Relaxed structures: PuPt2

In PuPt2, one Pu atom in 8 was replaced by Ti, Ta or W. All runs used one cell of 24 atoms, in which the atoms and the lattice relaxed.

Ti substituting for Pu in PuPt2 (Fd-3m), 1 in 8, spin-polarized, relaxed in PBEsol:
{"group": "P-43m", "cell": {"a": 7.565}, "sites": [["Pt", "4e", 0.3747, 0.3747, 0.3747], ["Pt", "12i", 0.1236, 0.1236, 0.3721], ["Pu", "3c", 0, 0.5, 0.5], ["Pu", "4e", 0.2476, 0.2476, 0.7524], ["Ti", "1a", 0, 0, 0]]}

Ti substituting for Pu in PuPt2 (Fd-3m), 1 in 8, spin-polarized, relaxed in r2SCAN:
{"group": "P-43m", "cell": {"a": 7.665}, "sites": [["Pt", "4e", 0.3749, 0.3749, 0.3749], ["Pt", "12i", 0.1241, 0.1241, 0.3727], ["Pu", "3c", 0, 0.5, 0.5], ["Pu", "4e", 0.2438, 0.2438, 0.7562], ["Ti", "1a", 0, 0, 0]]}

W substituting for Pu in PuPt2 (Fd-3m), 1 in 8, spin-polarized, relaxed in PBEsol:
{"group": "R3m", "cell": {"a": 10.667, "c": 13.225}, "sites": [["Pt", "3a", 0, 0, 0.1187], ["Pt", "9b", 0.0145, 0.5073, 0.1234], ["Pt", "9b", 0.0832, 0.1664, 0.2837], ["Pt", "9b", 0.1676, 0.0838, 0.9544], ["Pt", "18c", 0.0858, 0.4185, 0.2918], ["Pu", "3a", 0, 0, 0.7552], ["Pu", "9b", 0.1671, 0.3342, 0.8315], ["Pu", "9b", 0.1729, 0.3458, 0.0837], ["W", "3a", 0, 0, 0.5521]]}
